Relaxed structures: LaAlGe

Biaxial strain was applied to LaAlGe in the (001) plane. Positive strain is tensile. The atoms and the rest of the lattice relaxed, so that the only stress is the imposed one.

LaAlGe (I41md), relaxed in revPBE+D3(BJ) (Quantum ESPRESSO):
{"group": "I4_1md", "cell": {"a": 4.289, "c": 14.693}, "sites": [["Al", "4a", 0, 0, 0.8329], ["Ge", "4a", 0, 0, 0.6663], ["La", "4a", 0, 0, 0.2492]]}

LaAlGe (I41md), relaxed in revPBE (SIESTA):
{"group": "I4_1md", "cell": {"a": 4.409, "c": 14.955}, "sites": [["Al", "4a", 0, 0, 0.8329], ["Ge", "4a", 0, 0, 0.666], ["La", "4a", 0, 0, 0.2495]]}

LaAlGe (I41md), +1.2% biaxial strain in the (001) plane, relaxed in PBEsol (our DFT code):
{"group": "I4_1md", "cell": {"a": 4.361, "c": 14.635}, "sites": [["Al", "4a", 0, 0, 0.8332], ["Ge", "4a", 0, 0, 0.6655], ["La", "4a", 0, 0, 0.2498]]}

LaAlGe (I41md), +1.2% biaxial strain in the (001) plane, relaxed in revPBE+D3(BJ) (Quantum ESPRESSO):
{"group": "I4_1md", "cell": {"a": 4.34, "c": 14.593}, "sites": [["Al", "4a", 0, 0, 0.8332], ["Ge", "4a", 0, 0, 0.6656], ["La", "4a", 0, 0, 0.2497]]}

LaAlGe (I41md), +1.2% biaxial strain in the (001) plane, relaxed in r2SCAN (our DFT code):
{"group": "I4_1md", "cell": {"a": 4.428, "c": 14.668}, "sites": [["Al", "4a", 0, 0, 0.833], ["Ge", "4a", 0, 0, 0.6652], ["La", "4a", 0, 0, 0.2503]]}

LaAlGe (I41md), +1.2% biaxial strain in the (001) plane, relaxed in revPBE (SIESTA):
{"group": "I4_1md", "cell": {"a": 4.462, "c": 14.849}, "sites": [["Al", "4a", 0, 0, 0.8332], ["Ge", "4a", 0, 0, 0.6652], ["La", "4a", 0, 0, 0.2501]]}

LaAlGe (I41md), +2.4% biaxial strain in the (001) plane, relaxed in PBEsol (our DFT code):
{"group": "I4_1md", "cell": {"a": 4.413, "c": 14.533}, "sites": [["Al", "4a", 0, 0, 0.8334], ["Ge", "4a", 0, 0, 0.6647], ["La", "4a", 0, 0, 0.2504]]}

LaAlGe (I41md), +2.4% biaxial strain in the (001) plane, relaxed in revPBE+D3(BJ) (Quantum ESPRESSO):
{"group": "I4_1md", "cell": {"a": 4.392, "c": 14.498}, "sites": [["Al", "4a", 0, 0, 0.8335], ["Ge", "4a", 0, 0, 0.6649], ["La", "4a", 0, 0, 0.2501]]}

LaAlGe (I41md), +2.4% biaxial strain in the (001) plane, relaxed in r2SCAN (our DFT code):
{"group": "I4_1md", "cell": {"a": 4.481, "c": 14.568}, "sites": [["Al", "4a", 0, 0, 0.8332], ["Ge", "4a", 0, 0, 0.6643], ["La", "4a", 0, 0, 0.251]]}

LaAlGe (I41md), +2.4% biaxial strain in the (001) plane, relaxed in revPBE (SIESTA):
{"group": "I4_1md", "cell": {"a": 4.515, "c": 14.747}, "sites": [["Al", "4a", 0, 0, 0.8336], ["Ge", "4a", 0, 0, 0.6643], ["La", "4a", 0, 0, 0.2507]]}

LaAlGe (I41md), +3.6% biaxial strain in the (001) plane, relaxed in PBEsol (our DFT code):
{"group": "I4_1md", "cell": {"a": 4.464, "c": 14.434}, "sites": [["Al", "4a", 0, 0, 0.8337], ["Ge", "4a", 0, 0, 0.6638], ["La", "4a", 0, 0, 0.2509]]}

LaAlGe (I41md), +3.6% biaxial strain in the (001) plane, relaxed in revPBE+D3(BJ) (Quantum ESPRESSO):
{"group": "I4_1md", "cell": {"a": 4.443, "c": 14.4}, "sites": [["Al", "4a", 0, 0, 0.8338], ["Ge", "4a", 0, 0, 0.6641], ["La", "4a", 0, 0, 0.2506]]}

LaAlGe (I41md), +3.6% biaxial strain in the (001) plane, relaxed in r2SCAN (our DFT code):
{"group": "I4_1md", "cell": {"a": 4.534, "c": 14.472}, "sites": [["Al", "4a", 0, 0, 0.8334], ["Ge", "4a", 0, 0, 0.6634], ["La", "4a", 0, 0, 0.2516]]}

LaAlGe (I41md), +3.6% biaxial strain in the (001) plane, relaxed in revPBE (SIESTA):
{"group": "I4_1md", "cell": {"a": 4.568, "c": 14.65}, "sites": [["Al", "4a", 0, 0, 0.8339], ["Ge", "4a", 0, 0, 0.6634], ["La", "4a", 0, 0, 0.2512]]}

LaAlGe (I41md), +3.6% biaxial strain in the (001) plane, other dimensions held, relaxed in PBEsol (our DFT code):
{"group": "I4_1md", "cell": {"a": 4.464, "c": 14.742}, "sites": [["Al", "4a", 0, 0, 0.8333], ["Ge", "4a", 0, 0, 0.6647], ["La", "4a", 0, 0, 0.2505]]}

LaAlGe (I41md), +3.6% biaxial strain in the (001) plane, other dimensions held, relaxed in revPBE+D3(BJ) (Quantum ESPRESSO):
{"group": "I4_1md", "cell": {"a": 4.443, "c": 14.692}, "sites": [["Al", "4a", 0, 0, 0.8333], ["Ge", "4a", 0, 0, 0.6649], ["La", "4a", 0, 0, 0.2503]]}

LaAlGe (I41md), +3.6% biaxial strain in the (001) plane, other dimensions held, relaxed in r2SCAN (our DFT code):
{"group": "I4_1md", "cell": {"a": 4.534, "c": 14.767}, "sites": [["Al", "4a", 0, 0, 0.833], ["Ge", "4a", 0, 0, 0.6643], ["La", "4a", 0, 0, 0.2512]]}

LaAlGe (I41md), +3.6% biaxial strain in the (001) plane, other dimensions held, relaxed in revPBE (SIESTA):
{"group": "I4_1md", "cell": {"a": 4.568, "c": 14.954}, "sites": [["Al", "4a", 0, 0, 0.8334], ["Ge", "4a", 0, 0, 0.6643], ["La", "4a", 0, 0, 0.2508]]}
